Computed properties of ScHf3Co8 (R3m)

This crystal was derived from ScZr3Co8 (R3m) by replacing Zr by Hf.

We optimised the atoms and lattice with plane-wave r2SCAN in our DFT code, keeping the symmetry. We then ran the hybrid HSE06 (our DFT code) on the result. For comparison we relaxed it with PBEsol (our DFT code) and the machine-learned potential MACE-MPA-0.

Computing times, on virtual CPUs of a shared AMD EPYC server
Method | k-points | One run
r2SCAN (our DFT code) | 8×8×8 | 3.3 min on 1 CPU
r2SCAN (VASP) | 8×8×8 | not given
PBEsol (our DFT code) | 8×8×8 | 2.1 min on 1 CPU
LAK (VASP) | 8×8×8 | not given
HSE06 (our DFT code) | 8×8×8 | 3.2 min on 16 CPUs
MACE-MPA-0 | n/a | under 1 s on 1 CPU
One run is the wall time to compute the 12-atom cell from scratch, at fixed geometry with those k-points, plus any analysis of its bands, orbitals and charges, which differs between methods.

The properties listed below are for a state with no moment on Co. HSE06 tends to make a metal's bands too wide and its moments too large, so a GGA is often nearer to measurement. The density of states is a broadened average over interpolated bands, and can be 20% or more from the value at the Fermi level itself. A review of the runs doubts the formation energy and density of states from r2SCAN (our DFT code) and HSE06 (our DFT code), as a missing or small moment may come from starting with too little spin, or none.

Property | Method and value
Formation energy (eV/atom) | r2SCAN gives −0.187, PBEsol gives −0.395, MACE-MPA-0 gives −0.366
Volume per atom (Å³) | r2SCAN gives 13.05, PBEsol gives 12.88, MACE-MPA-0 gives 13.60
Bulk modulus (GPa) | MACE-MPA-0 gives 171
Density of states within 0.4 eV of E_F (states/eV per atom) | r2SCAN gives 1.25, HSE06 gives 0.82, PBEsol gives 1.29

It has no band gap in r2SCAN, and the states at the Fermi level are mainly Co d. It has none in HSE06 either.

At 0 K, MACE-MPA-0 finds no imaginary vibration in a supercell of 48 atoms.

Trigonal, R3m (No. 160, hexagonal axes), with a = 4.803 Å, c = 23.518 Å
Sc 3a (0, 0, 0)
Co 3a (0, 0, 0.6864), 3a (0, 0, 0.1867), 9b (0.1677, 0.3354, 0.2695), 9b (0.3345, 0.1673, 0.1038)
Hf 3a (0, 0, 0.8755), 3a (0, 0, 0.4982), 3a (0, 0, 0.3727)